Relaxed structures: Bi2Se2Te

In Bi2Se2Te, one Se atom in 14 was replaced by C or O. All runs used one cell of 35 atoms, in which the atoms and the lattice relaxed.

Bi2Se2Te (R-3m), relaxed in r2SCAN+D3(BJ) (our DFT code):
{"group": "R-3m", "cell": {"a": 4.235, "c": 29.826}, "sites": [["Bi", "6c", 0, 0, 0.4044], ["Se", "6c", 0, 0, 0.2121], ["Te", "3a", 0, 0, 0]]}

C substituting for Se in Bi2Se2Te (R-3m), 1 in 14, spin-polarized, relaxed in r2SCAN+D3(BJ) (our DFT code):
{"group": "R3", "cell": {"a": 11.127, "c": 29.633}, "sites": [["Bi", "3a", 0, 0, 0.4052], ["Bi", "3a", 0, 0, 0.5951], ["Bi", "9b", 0.0436, 0.2169, 0.2575], ["Bi", "9b", 0.0474, 0.2379, 0.0718], ["Bi", "9b", 0.142, 0.7106, 0.4036], ["Bi", "9b", 0.1465, 0.7192, 0.5942], ["C", "3a", 0, 0, 0.2324], ["Se", "3a", 0, 0, 0.7892], ["Se", "9b", 0.0466, 0.2375, 0.4557], ["Se", "9b", 0.054, 0.2405, 0.8764], ["Se", "9b", 0.1404, 0.7128, 0.21], ["Se", "9b", 0.1458, 0.7142, 0.7899], ["Te", "3a", 0, 0, 0.9997], ["Te", "9b", 0.0454, 0.2369, 0.6673], ["Te", "9b", 0.1415, 0.7148, 0.9997]]}

C substituting for Se in Bi2Se2Te (R-3m), 1 in 14, spin-polarized, relaxed in rVV10 (our DFT code) (doubtful):
{"group": "R3", "cell": {"a": 11.354, "c": 29.546}, "sites": [["Bi", "3a", 0, 0, 0.4066], ["Bi", "3a", 0, 0, 0.5937], ["Bi", "9b", 0.043, 0.2146, 0.2549], ["Bi", "9b", 0.0477, 0.2387, 0.0735], ["Bi", "9b", 0.141, 0.7093, 0.4051], ["Bi", "9b", 0.1466, 0.7196, 0.5932], ["C", "3a", 0, 0, 0.2282], ["Se", "3a", 0, 0, 0.7922], ["Se", "9b", 0.0484, 0.2382, 0.4585], ["Se", "9b", 0.0541, 0.2403, 0.8738], ["Se", "9b", 0.1402, 0.7128, 0.2072], ["Se", "9b", 0.146, 0.7136, 0.7929], ["Te", "3a", 0, 0, 0.0001], ["Te", "9b", 0.0434, 0.2367, 0.6672], ["Te", "9b", 0.1409, 0.7149, 0.0001]]}

O substituting for Se in Bi2Se2Te (R-3m), 1 in 14, relaxed in r2SCAN+D3(BJ) (our DFT code) (doubtful: two programs disagree under rVV10):
{"group": "R3", "cell": {"a": 11.129, "c": 29.822}, "sites": [["Bi", "3a", 0, 0, 0.4033], ["Bi", "3a", 0, 0, 0.5939], ["Bi", "9b", 0.0444, 0.2352, 0.0707], ["Bi", "9b", 0.0447, 0.2175, 0.262], ["Bi", "9b", 0.1434, 0.7139, 0.4039], ["Bi", "9b", 0.1472, 0.7194, 0.593], ["O", "3a", 0, 0, 0.2404], ["Se", "3a", 0, 0, 0.7881], ["Se", "9b", 0.051, 0.2399, 0.4542], ["Se", "9b", 0.0536, 0.2436, 0.8775], ["Se", "9b", 0.1398, 0.716, 0.2111], ["Se", "9b", 0.1446, 0.7121, 0.7884], ["Te", "3a", 0, 0, 0.0002], ["Te", "9b", 0.0386, 0.2364, 0.6641], ["Te", "9b", 0.1394, 0.7156, 0.9998]]}

O substituting for Se in Bi2Se2Te (R-3m), 1 in 14, relaxed in rVV10 (our DFT code) (doubtful: two programs disagree under rVV10):
{"group": "R3", "cell": {"a": 11.37, "c": 29.524}, "sites": [["Bi", "3a", 0, 0, 0.4078], ["Bi", "3a", 0, 0, 0.5949], ["Bi", "9b", 0.0467, 0.8096, 0.261], ["Bi", "9b", 0.0524, 0.8133, 0.0751], ["Bi", "9b", 0.1426, 0.4312, 0.594], ["Bi", "9b", 0.1609, 0.4497, 0.4071], ["O", "3a", 0, 0, 0.7628], ["Se", "3a", 0, 0, 0.2087], ["Se", "9b", 0.0456, 0.8118, 0.8748], ["Se", "9b", 0.0498, 0.807, 0.459], ["Se", "9b", 0.1432, 0.4234, 0.7924], ["Se", "9b", 0.1442, 0.4268, 0.2091], ["Te", "3a", 0, 0, 0.0001], ["Te", "9b", 0.0488, 0.806, 0.6668], ["Te", "9b", 0.1346, 0.4302, 0.0027]]}

O substituting for Se in Bi2Se2Te (R-3m), 1 in 14, relaxed in HSE06+D3(BJ) (VASP):
{"group": "R3", "cell": {"a": 10.953, "c": 28.72}, "sites": [["Bi", "3a", 0, 0, 0.4046], ["Bi", "3a", 0, 0, 0.5927], ["Bi", "9b", 0.0446, 0.2356, 0.0723], ["Bi", "9b", 0.0449, 0.2184, 0.2597], ["Bi", "9b", 0.1424, 0.7125, 0.4054], ["Bi", "9b", 0.1466, 0.719, 0.5921], ["O", "3a", 0, 0, 0.2365], ["Se", "3a", 0, 0, 0.7914], ["Se", "9b", 0.0512, 0.24, 0.4574], ["Se", "9b", 0.0529, 0.2429, 0.8743], ["Se", "9b", 0.1408, 0.716, 0.2078], ["Se", "9b", 0.1455, 0.7114, 0.7921], ["Te", "3a", 0, 0, 0.9999], ["Te", "9b", 0.0377, 0.2364, 0.6642], ["Te", "9b", 0.1395, 0.7158, 0.9998]]}
